Crystal record: V9CoB6 (I4/m)

The starting structure is that of Cr9FeB6 (I4/m), with Cr replaced by V, and Fe replaced by Co.

Method
VASP relaxed the atoms and the lattice in PBE, with PBE PAW potentials (B, V_pv, Co), a 520 eV cutoff, Gaussian smearing of 0.1 eV and 7×7×7 k-points along the computed cell's own vectors. The spins are collinear and spin–orbit coupling is left out, so no moment has an orbital part. An atom's moment is the part within a sphere round it, so the atoms' moments needn't add up to the cell's. In a test, such moments on V to Ni lay typically 0.2 to 0.4 μB from measured ordered moments.

Computing times, on virtual CPUs of a shared Intel Xeon server
Method | k-points | Work | Runs | Total CPU time
PBE (VASP) | 7×7×7 | 1 cell of 16 atoms, relaxed | 2 | 64 min
A total includes any relaxation, mostly from another method's geometry, and further runs for band edges, spin states, other properties or references, whose cells and meshes can differ.

The PBE formation energy is against the pure elements, each relaxed by the same method, and has no fitted corrections. In a test on known compounds, such values lay typically 0.05 eV per atom from measured enthalpies, and over 0.18 in one case of ten. It doesn't show whether the crystal is stable against other compounds.

Results
Net spin moment of the 16-atom cell: PBE gives 1.12 μB
Formation energy: PBE gives −0.633 eV/atom
Volume: PBE gives 10.08 Å³ per atom

In PBE the state given has parallel spins, and no gap or one of under 0.1 eV. Its spins started with sizes of 2.5 μB on V and 2.5 μB on Co. The crystal was relaxed from a start with parallel spins. No other order was tried, so the true one is left open. The relaxation kept the symmetry of the atoms and their starting spins. Any distortions of under 0.02 Å were then averaged out.

Structure
The crystal is tetragonal, I4/m (No. 87), with a = 5.539 Å, c = 10.513 Å. These and the sites are of the conventional cell, and the computed one has 16 atoms.

Element | Site | Position | Spin moment in PBE (μB)
B | 8h | 0.1129, 0.3825, 0 | 0.00
B | 4e | 0, 0, 0.2614 | 0.00
V | 16i | 0.3249, 0.1704, 0.1453 | 0.04
V | 2b | 0, 0, 1/2 | −0.02
Co | 2a | 0, 0, 0 | 0.79